Relaxed structures: SnGe7Si4

In SnGe7Si4, one Si atom in 12 (site 4 of 4) was replaced by P, As or Sb. All runs used one cell of 36 atoms, in which the atoms and the lattice relaxed.

SnGe7Si4 (P3m1), relaxed in AM05 (VASP):
{"group": "P3m1", "cell": {"a": 4.015, "c": 19.719}, "sites": [["Ge", "1a", 0, 0, 0.1286], ["Ge", "1a", 0, 0, 0.4988], ["Ge", "1b", "1/3", "2/3", 0.1707], ["Ge", "1b", "1/3", "2/3", 0.296], ["Ge", "1b", "1/3", "2/3", 0.7787], ["Ge", "1c", "2/3", "1/3", 0.4567], ["Ge", "1c", "2/3", "1/3", 0.9676], ["Si", "1a", 0, 0, 0.0066], ["Si", "1a", 0, 0, 0.6211], ["Si", "1b", "1/3", "2/3", 0.6572], ["Si", "1c", "2/3", "1/3", 0.3347], ["Sn", "1c", "2/3", "1/3", "5/6"]]}

SnGe7Si4 (P3m1), relaxed in SCAN (VASP):
{"group": "P3m1", "cell": {"a": 4.003, "c": 19.659}, "sites": [["Ge", "1a", 0, 0, 0.1289], ["Ge", "1a", 0, 0, 0.4987], ["Ge", "1b", "1/3", "2/3", 0.1708], ["Ge", "1b", "1/3", "2/3", 0.296], ["Ge", "1b", "1/3", "2/3", 0.7786], ["Ge", "1c", "2/3", "1/3", 0.4567], ["Ge", "1c", "2/3", "1/3", 0.9677], ["Si", "1a", 0, 0, 0.0068], ["Si", "1a", 0, 0, 0.621], ["Si", "1b", "1/3", "2/3", 0.657], ["Si", "1c", "2/3", "1/3", 0.3347], ["Sn", "1c", "2/3", "1/3", 0.833]]}

SnGe7Si4 (P3m1), relaxed in PBE (CP2K):
{"group": "P3m1", "cell": {"a": 4.054, "c": 19.918}, "sites": [["Ge", "1a", 0, 0, 0.501], ["Ge", "1a", 0, 0, 0.8714], ["Ge", "1b", "1/3", "2/3", 0.2216], ["Ge", "1b", "1/3", "2/3", 0.7038], ["Ge", "1b", "1/3", "2/3", 0.8292], ["Ge", "1c", "2/3", "1/3", 0.0322], ["Ge", "1c", "2/3", "1/3", 0.5434], ["Si", "1a", 0, 0, 0.379], ["Si", "1a", 0, 0, 0.9932], ["Si", "1b", "1/3", "2/3", 0.343], ["Si", "1c", "2/3", "1/3", 0.665], ["Sn", "1c", "2/3", "1/3", 0.167]]}

P substituting for Si (site 4 of 4) in SnGe7Si4 (P3m1), 1 in 12, relaxed in PBEsol (GPAW):
{"group": "P31m", "cell": {"a": 6.961, "c": 19.602}, "sites": [["Ge", "1a", 0, 0, 0.0325], ["Ge", "1a", 0, 0, 0.5429], ["Ge", "2b", "1/3", "2/3", 0.0329], ["Ge", "2b", "1/3", "2/3", 0.5419], ["Ge", "3c", 0, 0.3308, 0.8301], ["Ge", "3c", 0, 0.3338, 0.2209], ["Ge", "3c", 0, 0.3339, 0.7042], ["Ge", "3c", 0, 0.6652, 0.8712], ["Ge", "3c", 0, 0.6659, 0.5017], ["P", "1a", 0, 0, 0.6651], ["Si", "2b", "1/3", "2/3", 0.6635], ["Si", "3c", 0, 0.334, 0.3431], ["Si", "3c", 0, 0.6661, 0.994], ["Si", "3c", 0, 0.6681, 0.3785], ["Sn", "1a", 0, 0, 0.1676], ["Sn", "2b", "1/3", "2/3", 0.1675]]}

P substituting for Si (site 4 of 4) in SnGe7Si4 (P3m1), 1 in 12, relaxed in AM05 (VASP):
{"group": "P31m", "cell": {"a": 6.978, "c": 19.65}, "sites": [["Ge", "1a", 0, 0, 0.4571], ["Ge", "1a", 0, 0, 0.9676], ["Ge", "2b", "1/3", "2/3", 0.4581], ["Ge", "2b", "1/3", "2/3", 0.9673], ["Ge", "3c", 0, 0.3342, 0.4986], ["Ge", "3c", 0, 0.3346, 0.1287], ["Ge", "3c", 0, 0.6656, 0.2958], ["Ge", "3c", 0, 0.6663, 0.7789], ["Ge", "3c", 0, 0.669, 0.1698], ["P", "1a", 0, 0, 0.3349], ["Si", "2b", "1/3", "2/3", 0.3366], ["Si", "3c", 0, 0.332, 0.6217], ["Si", "3c", 0, 0.3338, 0.006], ["Si", "3c", 0, 0.6661, 0.6569], ["Sn", "1a", 0, 0, 0.8322], ["Sn", "2b", "1/3", "2/3", 0.8324]]}

P substituting for Si (site 4 of 4) in SnGe7Si4 (P3m1), 1 in 12, relaxed in PBE (CP2K):
{"group": "P31m", "cell": {"a": 7.054, "c": 19.853}, "sites": [["Ge", "1a", 0, 0, 0.4576], ["Ge", "1a", 0, 0, 0.9679], ["Ge", "2b", "1/3", "2/3", 0.4581], ["Ge", "2b", "1/3", "2/3", 0.9675], ["Ge", "3c", 0, 0.3344, 0.4992], ["Ge", "3c", 0, 0.3346, 0.1283], ["Ge", "3c", 0, 0.6646, 0.2954], ["Ge", "3c", 0, 0.6663, 0.7789], ["Ge", "3c", 0, 0.669, 0.1695], ["P", "1a", 0, 0, 0.3352], ["Si", "2b", "1/3", "2/3", 0.3368], ["Si", "3c", 0, 0.3321, 0.622], ["Si", "3c", 0, 0.3338, 0.0057], ["Si", "3c", 0, 0.6663, 0.6571], ["Sn", "1a", 0, 0, 0.832], ["Sn", "2b", "1/3", "2/3", 0.8321]]}

As substituting for Si (site 4 of 4) in SnGe7Si4 (P3m1), 1 in 12, relaxed in PBEsol (GPAW):
{"group": "P31m", "cell": {"a": 6.98, "c": 19.638}, "sites": [["As", "1a", 0, 0, 0.3345], ["Ge", "1a", 0, 0, 0.4611], ["Ge", "1a", 0, 0, 0.9669], ["Ge", "2b", "1/3", "2/3", 0.4583], ["Ge", "2b", "1/3", "2/3", 0.967], ["Ge", "3c", 0, 0.3337, 0.128], ["Ge", "3c", 0, 0.3355, 0.4996], ["Ge", "3c", 0, 0.6555, 0.294], ["Ge", "3c", 0, 0.6664, 0.7798], ["Ge", "3c", 0, 0.6674, 0.1686], ["Si", "2b", "1/3", "2/3", 0.3364], ["Si", "3c", 0, 0.3329, 0.6226], ["Si", "3c", 0, 0.3332, 0.0053], ["Si", "3c", 0, 0.6666, 0.6577], ["Sn", "1a", 0, 0, 0.8323], ["Sn", "2b", "1/3", "2/3", 0.8325]]}

As substituting for Si (site 4 of 4) in SnGe7Si4 (P3m1), 1 in 12, relaxed in AM05 (VASP):
{"group": "P31m", "cell": {"a": 6.995, "c": 19.7}, "sites": [["As", "1a", 0, 0, 0.6656], ["Ge", "1a", 0, 0, 0.033], ["Ge", "1a", 0, 0, 0.5391], ["Ge", "2b", "1/3", "2/3", 0.0329], ["Ge", "2b", "1/3", "2/3", 0.5418], ["Ge", "3c", 0, 0.3329, 0.8312], ["Ge", "3c", 0, 0.3336, 0.2206], ["Ge", "3c", 0, 0.3454, 0.7058], ["Ge", "3c", 0, 0.6646, 0.5002], ["Ge", "3c", 0, 0.6664, 0.8722], ["Si", "2b", "1/3", "2/3", 0.6636], ["Si", "3c", 0, 0.3334, 0.3423], ["Si", "3c", 0, 0.6669, 0.9946], ["Si", "3c", 0, 0.6671, 0.3774], ["Sn", "1a", 0, 0, 0.1678], ["Sn", "2b", "1/3", "2/3", 0.1675]]}

As substituting for Si (site 4 of 4) in SnGe7Si4 (P3m1), 1 in 12, relaxed in PBE (CP2K):
{"group": "P31m", "cell": {"a": 7.069, "c": 19.912}, "sites": [["As", "1a", 0, 0, 0.3345], ["Ge", "1a", 0, 0, 0.4611], ["Ge", "1a", 0, 0, 0.9672], ["Ge", "2b", "1/3", "2/3", 0.4582], ["Ge", "2b", "1/3", "2/3", 0.9673], ["Ge", "3c", 0, 0.3336, 0.1274], ["Ge", "3c", 0, 0.3355, 0.5005], ["Ge", "3c", 0, 0.6536, 0.2939], ["Ge", "3c", 0, 0.6664, 0.7794], ["Ge", "3c", 0, 0.667, 0.1685], ["Si", "2b", "1/3", "2/3", 0.3366], ["Si", "3c", 0, 0.3331, 0.0052], ["Si", "3c", 0, 0.3331, 0.6229], ["Si", "3c", 0, 0.6667, 0.6579], ["Sn", "1a", 0, 0, 0.8319], ["Sn", "2b", "1/3", "2/3", 0.8321]]}

Sb substituting for Si (site 4 of 4) in SnGe7Si4 (P3m1), 1 in 12, relaxed in PBEsol (GPAW):
{"group": "P31m", "cell": {"a": 7.006, "c": 19.72}, "sites": [["Ge", "1a", 0, 0, 0.0341], ["Ge", "1a", 0, 0, 0.5319], ["Ge", "2b", "1/3", "2/3", 0.0334], ["Ge", "2b", "1/3", "2/3", 0.5413], ["Ge", "3c", 0, 0.3332, 0.2197], ["Ge", "3c", 0, 0.335, 0.8333], ["Ge", "3c", 0, 0.3598, 0.7085], ["Ge", "3c", 0, 0.6617, 0.4985], ["Ge", "3c", 0, 0.6675, 0.8735], ["Sb", "1a", 0, 0, 0.6651], ["Si", "2b", "1/3", "2/3", 0.6636], ["Si", "3c", 0, 0.3326, 0.3413], ["Si", "3c", 0, 0.6654, 0.3759], ["Si", "3c", 0, 0.6676, 0.9956], ["Sn", "1a", 0, 0, 0.1678], ["Sn", "2b", "1/3", "2/3", 0.1676]]}

Sb substituting for Si (site 4 of 4) in SnGe7Si4 (P3m1), 1 in 12, relaxed in AM05 (VASP):
{"group": "P31m", "cell": {"a": 7.024, "c": 19.778}, "sites": [["Ge", "1a", 0, 0, 0.034], ["Ge", "1a", 0, 0, 0.5317], ["Ge", "2b", "1/3", "2/3", 0.0333], ["Ge", "2b", "1/3", "2/3", 0.5413], ["Ge", "3c", 0, 0.3332, 0.22], ["Ge", "3c", 0, 0.3351, 0.8334], ["Ge", "3c", 0, 0.3603, 0.7084], ["Ge", "3c", 0, 0.6617, 0.4982], ["Ge", "3c", 0, 0.6676, 0.8737], ["Sb", "1a", 0, 0, 0.665], ["Si", "2b", "1/3", "2/3", 0.6635], ["Si", "3c", 0, 0.3327, 0.3413], ["Si", "3c", 0, 0.6654, 0.3758], ["Si", "3c", 0, 0.6676, 0.9956], ["Sn", "1a", 0, 0, 0.168], ["Sn", "2b", "1/3", "2/3", 0.1678]]}

Sb substituting for Si (site 4 of 4) in SnGe7Si4 (P3m1), 1 in 12, relaxed in SCAN (VASP):
{"group": "P31m", "cell": {"a": 7.002, "c": 19.73}, "sites": [["Ge", "1a", 0, 0, 0.0338], ["Ge", "1a", 0, 0, 0.5322], ["Ge", "2b", "1/3", "2/3", 0.0331], ["Ge", "2b", "1/3", "2/3", 0.5417], ["Ge", "3c", 0, 0.3332, 0.2198], ["Ge", "3c", 0, 0.3354, 0.8332], ["Ge", "3c", 0, 0.3613, 0.7084], ["Ge", "3c", 0, 0.6618, 0.4986], ["Ge", "3c", 0, 0.6678, 0.8736], ["Sb", "1a", 0, 0, 0.6656], ["Si", "2b", "1/3", "2/3", 0.6637], ["Si", "3c", 0, 0.3327, 0.341], ["Si", "3c", 0, 0.6654, 0.3762], ["Si", "3c", 0, 0.6677, 0.9955], ["Sn", "1a", 0, 0, 0.1677], ["Sn", "2b", "1/3", "2/3", 0.1675]]}

Sb substituting for Si (site 4 of 4) in SnGe7Si4 (P3m1), 1 in 12, relaxed in PBE (CP2K):
{"group": "P31m", "cell": {"a": 7.1, "c": 19.984}, "sites": [["Ge", "1a", 0, 0, 0.0336], ["Ge", "1a", 0, 0, 0.5318], ["Ge", "2b", "1/3", "2/3", 0.0329], ["Ge", "2b", "1/3", "2/3", 0.5415], ["Ge", "3c", 0, 0.3332, 0.22], ["Ge", "3c", 0, 0.3354, 0.8335], ["Ge", "3c", 0, 0.3617, 0.7085], ["Ge", "3c", 0, 0.6618, 0.4978], ["Ge", "3c", 0, 0.6676, 0.874], ["Sb", "1a", 0, 0, 0.6653], ["Si", "2b", "1/3", "2/3", 0.6636], ["Si", "3c", 0, 0.3327, 0.3412], ["Si", "3c", 0, 0.6652, 0.3757], ["Si", "3c", 0, 0.6678, 0.9958], ["Sn", "1a", 0, 0, 0.1681], ["Sn", "2b", "1/3", "2/3", 0.1679]]}
